Crystal record: Ba2IrAuN (P4/mmm)

This crystal was built from Ba2CoAuN (P4/mmm) by replacing Co by Ir.

Method
Our DFT code relaxed the cell in r2SCAN, with our DFT code's soft PAW datasets, plane waves to 500 eV, Gaussian smearing of 0.1 eV. A copy was also relaxed with the hybrid HSE06 (our DFT code), PBEsol (our DFT code) and the machine-learned potential SevenNet-0.

Computing times, on virtual CPUs of a shared Intel Xeon server
Method | k-points | One run
r2SCAN (our DFT code) | 7×7×11 | 3.7 min on 2 CPUs
PBEsol (our DFT code) | 7×7×11 | 81 s on 1 CPU
HLE17 (VASP) | 7×7×11 | not given
r2SCAN+rVV10 (our DFT code) | 7×7×11 | 86 s on 1 CPU
HSE06 (our DFT code) | 6×6×9 | 3.3 min on 8 CPUs
SevenNet-0 | n/a | under 1 s on 1 CPU
One run is the wall time to compute the 5-atom cell from scratch, at fixed geometry with those k-points, plus any analysis of its bands, orbitals and charges, which differs between methods.

HSE06 tends to make a metal's bands too wide and its moments too large, so a GGA is often nearer to measurement. The density of states is a broadened average over interpolated bands, and can be 20% or more from the value at the Fermi level itself.

Properties
Property | r2SCAN | HSE06 | PBEsol | SevenNet-0
Formation energy (eV/atom) | −0.768 | −0.651 | −0.662 | −0.626
Volume per atom (Å³) | 25.11 | 25.08 | 24.14 | 27.62
Bulk modulus (GPa) | n/a | 69 | 73 | 46
Density of states at E_F (states/eV per atom) | 0.38 | 0.34 | 0.38 | n/a
Shear modulus (GPa) | n/a | 35 | 33 | 18
Debye temperature from elasticity (K) | n/a | 224 | 218 | 164
Highest phonon at Γ (cm⁻¹) | 802 | 821 | 838 | 781

It has no band gap in r2SCAN. It has none in HSE06 either.

Stability
At 0 K, r2SCAN finds no imaginary vibration at the zone centre.

Structure
The crystal is tetragonal (P4/mmm). Its primitive cell in extended XYZ format, in Å:
5
Lattice="5.7705 0 0 0 5.7705 0 0 0 3.7708" pbc="T T T"
N 0 0 1.885
Ir 0 0 0
Ba 0 2.885 1.885
Ba 2.885 0 1.885
Au 2.885 2.885 0